Crystal record: PbMn2STe2 (Imm2)

PbMn2STe2 was built from PbCd2STe2 (Imm2; itself made from CdTe by substitution) by replacing Cd by Mn.

How was it computed?
We optimised the atoms and lattice with plane-wave r2SCAN in VASP, keeping the symmetry. We then ran G0W0@r2SCAN (VASP) on the result.

Computing times, on virtual CPUs of a shared Intel Xeon server
Method | k-points | One run
r2SCAN (VASP) | 6×6×6 | not given
r2SCAN (GPAW) | 6×6×6 | 41 min on 8 CPUs
SCAN (VASP) | 6×6×6 | not given
HSE06 (VASP) | 3×3×3 | not given
G0W0@r2SCAN (VASP) | 3×3×3 | not given
evGW0@r2SCAN (VASP) | 2×2×2 | not given
One run is the wall time to compute the 6-atom cell from scratch, at fixed geometry with those k-points, plus any analysis of its bands, orbitals and charges, which differs between methods.

A machine-learned potential finds that this structure, once disturbed, distorts and gains at least 13 meV per atom. The G0W0@r2SCAN k-mesh misses a band edge, which was reached by a step of 0.44 eV along the r2SCAN bands. Spin-orbit coupling is left out of the properties listed below, though the crystal holds Pb and Te. The formation energy's elemental references include antiferromagnetic fcc Mn and the S8 molecule. Bulk PbMn2STe2 was computed with parallel spins. At its relaxed geometry under PBEsol, one antiparallel start ends about 195 meV per magnetic atom lower, so the moment, gap and stability given are not the ground state's.

Where are the atoms?
The crystal is orthorhombic (Imm2). Its primitive cell in extended XYZ format, in Å:
6
Lattice="-4.3498 0 0 0 -4.7086 0 -2.1749 2.3543 9.5836" pbc="T T T"
S -2.175 0 7.619
Mn -2.175 -2.354 3.331
Mn -4.35 0 6.476
Te -4.35 -2.354 4.987
Te -2.175 0 1.883
Pb -2.175 -2.354 9.246

What does the calculation predict?
Method | Band gap (eV) | Formation energy (eV/atom) | Spin moment per atom (μB) | Volume per atom (Å³)
r2SCAN | 0.66 | −0.550 | 1.67 | 32.71
G0W0@r2SCAN | 1.24 | n/a | n/a | n/a

In r2SCAN the valence edge is mainly Te p, Mn d and S p; the conduction edge is mainly Mn d. The self-consistent evGW0@r2SCAN in the program VASP gives a band gap of 1.32 eV. PBEsol in the program VASP disagrees on the formation energy, giving −0.051 eV/atom. The machine-learned potential PET-OMat-S disagrees on the formation energy, giving −0.221 eV/atom.

What is known of its stability?
At 0 K, the machine-learned potential PET-OMat-S finds it unstable against strain.